Relaxed structures: Sr4Sn2Bi5

Films of Sr4Sn2Bi5 were cut with (001) or (100) faces. Each has the bulk's composition, and bare surfaces. Indices refer to the conventional cell of the ordered crystal (P2/m). The in-plane lattice was held at the bulk's, and all atoms relaxed.

Sr4Sn2Bi5 (P2/m), relaxed in PBEsol:
{"group": "P2/m", "cell": {"a": 8.034, "b": 4.654, "c": 9.94, "beta": 96.3}, "sites": [["Bi", "1b", 0, 0.5, 0], ["Bi", "2n", 0.0433, 0.5, 0.3308], ["Bi", "2n", 0.3538, 0.5, 0.8616], ["Sn", "2n", 0.4176, 0.5, 0.3651], ["Sr", "2m", 0.2541, 0, 0.5851], ["Sr", "2m", 0.2819, 0, 0.1237]]}

Sr4Sn2Bi5 (P2/m), relaxed in r2SCAN+SOC:
{"group": "P2/m", "cell": {"a": 8.258, "b": 4.636, "c": 10.131, "beta": 95.03}, "sites": [["Bi", "1b", 0, 0.5, 0], ["Bi", "2n", 0.0533, 0.5, 0.3262], ["Bi", "2n", 0.3518, 0.5, 0.8474], ["Sn", "2n", 0.4185, 0.5, 0.369], ["Sr", "2m", 0.2489, 0, 0.5857], ["Sr", "2m", 0.2869, 0, 0.1206]]}

The (001) surface of Sr4Sn2Bi5 (P2/m), 9.9 Å film, relaxed in r2SCAN:
11
Lattice="8.1619 0 0 0 4.6906 0 0 0 21.1994" pbc="T T F"
Sn 3.288 2.345 6.631
Sr 0.516 0 7.288
Bi 6.176 2.345 7.31
Sr 4.619 0 9.219
Bi 1.902 2.345 9.352
Bi 7.053 2.345 10.6
Bi 4.042 2.345 11.847
Sr 1.325 0 11.981
Sr 5.428 0 13.912
Bi 7.93 2.345 13.889
Sn 2.656 2.345 14.569

The (001) surface of Sr4Sn2Bi5 (P2/m), 9.9 Å film, relaxed in PBEsol:
11
Lattice="8.0312 0 0 0 4.655 0 0 0 21.1994" pbc="T T F"
Sn 3.316 2.328 6.698
Sr 0.613 0 7.275
Bi 6.198 2.328 7.343
Sr 4.6 0 9.22
Bi 1.896 2.328 9.388
Bi 6.94 2.328 10.6
Bi 3.953 2.328 11.811
Sr 1.249 0 11.979
Sr 5.236 0 13.924
Bi 7.682 2.328 13.857
Sn 2.533 2.328 14.502

The (001) surface of Sr4Sn2Bi5 (P2/m), 9.9 Å film, relaxed in r2SCAN+SOC:
11
Lattice="8.2548 0 0 0 4.638 0 0 0 21.1994" pbc="T T F"
Sn 3.262 2.319 6.587
Sr 0.445 0 7.237
Bi 6.173 2.319 7.278
Sr 4.599 0 9.231
Bi 1.868 2.319 9.261
Bi 7.133 2.319 10.6
Bi 4.144 2.319 11.939
Sr 1.413 0 11.969
Bi 8.094 2.319 13.922
Sr 5.567 0 13.963
Sn 2.75 2.319 14.613

The (100) surface of Sr4Sn2Bi5 (P2/m), 16.0 Å film, relaxed in r2SCAN:
22
Lattice="4.6906 0 0 0 10.1123 0 0 0 27.6453" pbc="T T F"
Sn 2.345 5.166 6.261
Bi 2.345 0.093 7.21
Sr 0 2.823 7.504
Sr 0 7.505 7.485
Bi 2.345 5.188 9.155
Bi 2.345 8.549 9.819
Bi 2.345 1.849 9.922
Sr 0 4.949 11.74
Sr 0 10.096 11.875
Sn 2.345 2.553 12.954
Bi 2.345 7.317 13.053
Bi 2.345 0.107 14.593
Sn 2.345 4.871 14.691
Sr 0 7.441 15.771
Sr 0 2.476 15.905
Bi 2.345 5.575 17.724
Bi 2.345 8.988 17.826
Bi 2.345 2.237 18.49
Sr 0 4.602 20.142
Sr 0 10.032 20.16
Bi 2.345 7.332 20.435
Sn 2.345 2.259 21.384

The (100) surface of Sr4Sn2Bi5 (P2/m), 16.0 Å film, relaxed in PBEsol:
22
Lattice="4.655 0 0 0 9.9406 0 0 0 27.6453" pbc="T T F"
Sn 2.328 5.087 6.354
Bi 2.328 0.088 7.276
Sr 0 2.789 7.572
Sr 0 7.364 7.568
Bi 2.328 5.091 9.257
Bi 2.328 8.374 9.881
Bi 2.328 1.83 9.956
Sr 0 4.85 11.781
Sr 0 0.001 11.895
Sn 2.328 2.503 12.958
Bi 2.328 7.241 13.022
Bi 2.328 0.057 14.624
Sn 2.328 4.796 14.687
Sr 0 7.297 15.751
Sr 0 2.449 15.864
Bi 2.328 5.468 17.689
Bi 2.328 8.866 17.764
Bi 2.328 2.207 18.388
Sr 0 4.51 20.073
Sr 0 9.875 20.077
Bi 2.328 7.21 20.37
Sn 2.328 2.212 21.291

The (100) surface of Sr4Sn2Bi5 (P2/m), 16.0 Å film, relaxed in r2SCAN+SOC:
22
Lattice="4.638 0 0 0 10.1284 0 0 0 27.6453" pbc="T T F"
Sn 2.319 5.104 6.223
Bi 2.319 0.047 7.119
Sr 0 7.46 7.404
Sr 0 2.789 7.486
Bi 2.319 5.176 9.126
Bi 2.319 8.547 9.774
Bi 2.319 1.813 9.924
Sr 0 4.931 11.739
Sr 0 10.095 11.915
Sn 2.319 2.569 12.947
Bi 2.319 7.27 13.014
Bi 2.319 0.166 14.631
Sn 2.319 4.867 14.698
Sr 0 7.47 15.73
Sr 0 2.506 15.907
Bi 2.319 5.623 17.721
Bi 2.319 9.018 17.871
Bi 2.319 2.26 18.519
Sr 0 4.647 20.159
Sr 0 10.105 20.241
Bi 2.319 7.389 20.526
Sn 2.319 2.332 21.422
